Tetragonal FePdNiPt from first principles

This crystal was built from FePdNi2 (P4/mmm; itself made from Ni3Fe by substitution) by making a 1 + 1 superlattice of Ni and Pt (001) planes.

GPAW relaxed the cell in PBEsol, with GPAW's PBE PAW data sets, plane waves to 600 eV, Gaussian smearing of 0.1 eV. That geometry also served for r2SCAN (Quantum ESPRESSO) and LDA (VASP). A copy was also relaxed with the machine-learned potential MACE-MPA-0.

Computing times, on virtual CPUs of a shared AMD EPYC server
Method | k-points | One run
PBEsol (GPAW) | 10×10×5 | 6.4 min on 8 CPUs
LDA (VASP) | 10×10×5 | not given
r2SCAN (Quantum ESPRESSO) | 10×10×5 | not given
MACE-MPA-0 | n/a | under 1 s on 1 CPU
One run is the wall time to compute the 8-atom cell from scratch, at fixed geometry with those k-points, plus any analysis of its bands, orbitals and charges, which differs between methods.

The density of states is a broadened average over interpolated bands, and can be 20% or more from the value at the Fermi level itself. The spins were started parallel, and another order may lie lower.

The crystal is tetragonal, P4/mmm (No. 123), with a = 3.779 Å, c = 7.345 Å. Its sites are Fe 2g (0, 0, 0.267); Pt 2f (0, 1/2, 0); Ni 2e (0, 1/2, 1/2); Pd 2h (1/2, 1/2, 0.268).

At 0 K, MACE-MPA-0 finds no imaginary vibration in a supercell of 32 atoms.

Property | Method and value
Formation energy (eV/atom) | PBEsol gives −0.092, MACE-MPA-0 gives −0.107
Spin moment per atom (μB) | PBEsol gives 1.14, r2SCAN gives 1.22, LDA gives 1.09
Volume per atom (Å³) | PBEsol gives 13.11, MACE-MPA-0 gives 13.78
Bulk modulus (GPa) | MACE-MPA-0 gives 199
Density of states within 0.4 eV of E_F (states/eV per atom) | PBEsol gives 0.99, r2SCAN gives 0.59, LDA gives 1.12

It has no band gap in PBEsol, and the states at the Fermi level are mainly Fe d and Ni d.